Relaxed structures: GaAl2P2As

In GaAl2P2As, every As atom was replaced by N or Sb. Each began in the structure of GaAl2P2As, and the atoms and the lattice relaxed within its symmetry.

GaAl2P2As (Imm2), relaxed in r2SCAN (our DFT code):
{"group": "Imm2", "cell": {"a": 3.919, "b": 3.919, "c": 16.585}, "sites": [["Al", "2a", 0, 0, 0.3331], ["Al", "2a", 0, 0, 0.9964], ["As", "2b", 0, 0.5, 0.5834], ["Ga", "2a", 0, 0, 0.6705], ["P", "2b", 0, 0.5, 0.2519], ["P", "2b", 0, 0.5, 0.9147]]}

GaAl2P2As (Imm2), relaxed in LAK (VASP):
{"group": "Imm2", "cell": {"a": 3.949, "b": 3.952, "c": 16.727}, "sites": [["Al", "2a", 0, 0, 0.0044], ["Al", "2a", 0, 0, 0.6665], ["As", "2b", 0, 0.5, 0.9174], ["Ga", "2a", 0, 0, 0.3294], ["P", "2b", 0, 0.5, 0.247], ["P", "2b", 0, 0.5, 0.5854]]}

GaAl2P2As (Imm2), relaxed in HSE06 (VASP):
{"group": "Imm2", "cell": {"a": 3.917, "b": 3.917, "c": 16.6}, "sites": [["Al", "2a", 0, 0, 0.0038], ["Al", "2a", 0, 0, 0.6668], ["As", "2b", 0, 0.5, 0.9168], ["Ga", "2a", 0, 0, 0.3294], ["P", "2b", 0, 0.5, 0.2478], ["P", "2b", 0, 0.5, 0.5853]]}

GaAl2P2N (Imm2), relaxed in r2SCAN (our DFT code):
{"group": "Imm2", "cell": {"a": 3.613, "b": 3.667, "c": 15.198}, "sites": [["Al", "2b", 0, 0.5, 0.0228], ["Al", "2b", 0, 0.5, 0.3343], ["Ga", "2b", 0, 0.5, 0.6457], ["N", "2a", 0, 0, 0.5788], ["P", "2a", 0, 0, 0.2399], ["P", "2a", 0, 0, 0.9286]]}

GaAl2P2N (Imm2), relaxed in LAK (VASP):
{"group": "Imm2", "cell": {"a": 3.629, "b": 3.687, "c": 15.356}, "sites": [["Al", "2a", 0, 0, 0.021], ["Al", "2a", 0, 0, 0.3346], ["Ga", "2a", 0, 0, 0.6467], ["N", "2b", 0, 0.5, 0.5783], ["P", "2b", 0, 0.5, 0.2413], ["P", "2b", 0, 0.5, 0.9281]]}

GaAl2P2N (Imm2), relaxed in HSE06 (VASP):
{"group": "Imm2", "cell": {"a": 3.608, "b": 3.66, "c": 15.196}, "sites": [["Al", "2b", 0, 0.5, 0.0227], ["Al", "2b", 0, 0.5, 0.3343], ["Ga", "2b", 0, 0.5, 0.6454], ["N", "2a", 0, 0, 0.5789], ["P", "2a", 0, 0, 0.24], ["P", "2a", 0, 0, 0.9286]]}

GaAl2P2Sb (Imm2), relaxed in r2SCAN (our DFT code):
{"group": "Imm2", "cell": {"a": 4.032, "b": 4.033, "c": 17.044}, "sites": [["Al", "2b", 0, 0.5, 0.3329], ["Al", "2b", 0, 0.5, 0.9873], ["Ga", "2b", 0, 0.5, 0.6791], ["P", "2a", 0, 0, 0.2566], ["P", "2a", 0, 0, 0.91], ["Sb", "2a", 0, 0, 0.5841]]}

GaAl2P2Sb (Imm2), relaxed in LAK (VASP):
{"group": "Imm2", "cell": {"a": 4.065, "b": 4.072, "c": 17.239}, "sites": [["Al", "2a", 0, 0, 0.0137], ["Al", "2a", 0, 0, 0.6667], ["Ga", "2a", 0, 0, 0.3203], ["P", "2b", 0, 0.5, 0.2422], ["P", "2b", 0, 0.5, 0.5904], ["Sb", "2b", 0, 0.5, 0.9168]]}

GaAl2P2Sb (Imm2), relaxed in HSE06 (VASP):
{"group": "Imm2", "cell": {"a": 4.027, "b": 4.029, "c": 17.054}, "sites": [["Al", "2a", 0, 0, 0.3331], ["Al", "2a", 0, 0, 0.9871], ["Ga", "2a", 0, 0, 0.6792], ["P", "2b", 0, 0.5, 0.2568], ["P", "2b", 0, 0.5, 0.91], ["Sb", "2b", 0, 0.5, 0.5838]]}

GaAl2P2Sb (Imm2), held on the lattice of GaAl2P2As, relaxed in r2SCAN (our DFT code):
{"group": "Imm2", "cell": {"a": 3.919, "b": 3.919, "c": 16.585}, "sites": [["Al", "2a", 0, 0, 0.3329], ["Al", "2a", 0, 0, 0.9868], ["Ga", "2a", 0, 0, 0.6798], ["P", "2b", 0, 0.5, 0.2566], ["P", "2b", 0, 0.5, 0.9098], ["Sb", "2b", 0, 0.5, 0.5841]]}

GaAl2P2Sb (Imm2), held on the lattice of GaAl2P2As, relaxed in LAK (VASP):
{"group": "Imm2", "cell": {"a": 3.949, "b": 3.952, "c": 16.727}, "sites": [["Al", "2b", 0, 0.5, 0.0142], ["Al", "2b", 0, 0.5, 0.6667], ["Ga", "2b", 0, 0.5, 0.3198], ["P", "2a", 0, 0, 0.2423], ["P", "2a", 0, 0, 0.5904], ["Sb", "2a", 0, 0, 0.9166]]}

GaAl2P2Sb (Imm2), held on the lattice of GaAl2P2As, relaxed in HSE06 (VASP):
{"group": "Imm2", "cell": {"a": 3.917, "b": 3.917, "c": 16.6}, "sites": [["Al", "2b", 0, 0.5, 0.333], ["Al", "2b", 0, 0.5, 0.9866], ["Ga", "2b", 0, 0.5, 0.6798], ["P", "2a", 0, 0, 0.2568], ["P", "2a", 0, 0, 0.9099], ["Sb", "2a", 0, 0, 0.5839]]}
